SrCd5 (P6/mmm)

SrCd5 was built from SrIn5 (P6/mmm) by replacing In by Cd.

How was it computed?
We optimised the atoms and lattice with plane-wave PBEsol in our DFT code, keeping the symmetry. For comparison we relaxed it with the hybrid HSE06 (our DFT code) and the machine-learned potential PET-OMAD-S.

Computing times, on virtual CPUs of a shared AMD EPYC server
Method | k-points | One run
PBEsol (our DFT code) | 8×8×5 | 24 s on 1 CPU
r2SCAN (our DFT code) | 8×8×5 | 23 s on 1 CPU
HSE06 (our DFT code) | 7×7×4 | 74 s on 4 CPUs
PET-OMAD-S | n/a | under 1 s on 1 CPU
One run is the wall time to compute the 6-atom cell from scratch, at fixed geometry with those k-points, plus any analysis of its bands, orbitals and charges, which differs between methods.

A machine-learned potential finds that this structure, once disturbed, distorts and gains at least 6 meV per atom. PBEsol: This metal's shear constants change too much with the k-mesh or smearing to give. HSE06 tends to make a metal's bands too wide and its moments too large, so a GGA is often nearer to measurement. The density of states is a broadened average over interpolated bands, and can be 20% or more from the value at the Fermi level itself.

What does the calculation predict?
Formation energy (eV/atom): PBEsol gives −0.188, HSE06 gives −0.191, PET-OMAD-S gives −0.196
Volume per atom (Å³): PBEsol gives 24.53, HSE06 gives 26.46, PET-OMAD-S gives 24.58
Bulk modulus (GPa): PBEsol gives 42, HSE06 gives 36, PET-OMAD-S gives 39
Density of states at E_F (states/eV per atom): PBEsol gives 0.41, HSE06 gives 0.40

It has no band gap in PBEsol, and the states at the Fermi level are mainly Cd p and Cd s. It has none in HSE06 either. SOGGA11 in the program VASP disagrees on the volume per atom, giving 29.02 Å³. Local-orbital LDA in the program SIESTA disagrees on the volume per atom, giving 22.54 Å³.

What is known of its stability?
At 0 K, PBEsol finds no imaginary vibration at the zone centre, though PET-OMAD-S finds it unstable, with imaginary vibration in a supercell of 48 atoms (down to 28i cm⁻¹).

Where are the atoms?
The crystal is hexagonal (P6/mmm). Its primitive cell in extended XYZ format, in Å:
6
Lattice="2.4516 0 4.2464 2.4516 0 -4.2464 0 7.0692 0" pbc="T T T"
Sr 0 0 0
Cd 0 3.535 0
Cd 2.452 1.974 -1.415
Cd 2.452 5.095 1.415
Cd 2.452 1.974 1.415
Cd 2.452 5.095 -1.415